Crystal record: TmEr4Ni2Sn (I4/mcm)

The starting structure is that of Er5Au2Sb (I4/mcm), with the Er on one of its sites replaced by Tm, Au replaced by Ni, and Sb replaced by Sn.

VASP relaxed the atoms and the lattice in PBE, with PBE PAW potentials (Ni_pv, Sn_d, Er_3, Tm_3), a 520 eV cutoff, Gaussian smearing of 0.1 eV and 5×5×5 k-points along the computed cell's own vectors. The spins are collinear and spin–orbit coupling is left out, so no moment has an orbital part. An atom's moment is the part within a sphere round it, so the atoms' moments needn't add up to the cell's.

Computing times, on virtual CPUs of a shared server
Method | k-points | Work | Runs | Total CPU time
PBE (VASP) | 5×5×5 | 1 cell of 16 atoms, relaxed | 5 | 6.6 h
A total includes any relaxation, mostly from another method's geometry, and further runs for band edges, spin states, other properties or references, whose cells and meshes can differ.

The 4f electrons of Er are frozen in the core, as in Er³⁺, so no computed moment includes theirs. By Hund's rules the free ion has 9 μB, from spin and orbit together, and a crystal's field can lower that. The 4f electrons of Tm are frozen in the core, as in Tm³⁺, so no computed moment includes theirs. By Hund's rules the free ion has 7 μB, from spin and orbit together, and a crystal's field can lower that. The PBE formation energy is against the pure elements, each relaxed by the same method, and has no fitted corrections. In a test on known compounds, such values lay typically 0.05 eV per atom from measured enthalpies, and over 0.18 in one case of ten. It doesn't show whether the crystal is stable against other compounds.

Net spin moment of the 16-atom cell, without the 4f electrons of Er and Tm: PBE gives 0.00 μB
Formation energy: PBE gives −0.475 eV/atom
Volume: PBE gives 23.75 Å³ per atom

In PBE the state given has no atom with a moment of 0.1 μB or more, and no gap or one of under 0.1 eV. Its spins started with sizes of 1.5 μB on Ni. The crystal was first relaxed from a start with parallel spins, and two other patterns of signs were then tried at that geometry. Both ended with much the same moments as the first. An order that wasn't tried may lie lower. The relaxation kept the symmetry of the atoms and their starting spins. Any distortions of under 0.02 Å were then averaged out.

The crystal is tetragonal (I4/mcm). Its 16-atom cell in JSON:
{"lattice_angstrom": [[-3.787, 3.787, 6.6238], [3.787, -3.787, 6.6238], [3.787, 3.787, -6.6238]], "species": ["Ni", "Ni", "Ni", "Ni", "Sn", "Sn", "Er", "Er", "Er", "Er", "Er", "Er", "Er", "Er", "Tm", "Tm"], "fractional": [[0.6284, 0.1284, 0.7567], [0.3716, 0.8716, 0.2433], [0.1284, 0.3716, 0.5], [0.8716, 0.6284, 0.5], [0.75, 0.75, 0.0], [0.25, 0.25, 0.0], [0.0237, 0.5237, 0.819], [0.7047, 0.2047, 0.181], [0.5237, 0.7047, 0.5], [0.2047, 0.0237, 0.5], [0.9763, 0.4763, 0.181], [0.2953, 0.7953, 0.819], [0.4763, 0.2953, 0.5], [0.7953, 0.9763, 0.5], [0.0, 0.0, 0.0], [0.5, 0.5, 0.0]]}

Spin moments in μB, without the 4f electrons of Er and Tm, in the same order of atoms:
PBE: 0.00 0.00 0.00 0.00 0.00 0.00 0.00 0.00 0.00 0.00 0.00 0.00 0.00 0.00 0.00 0.00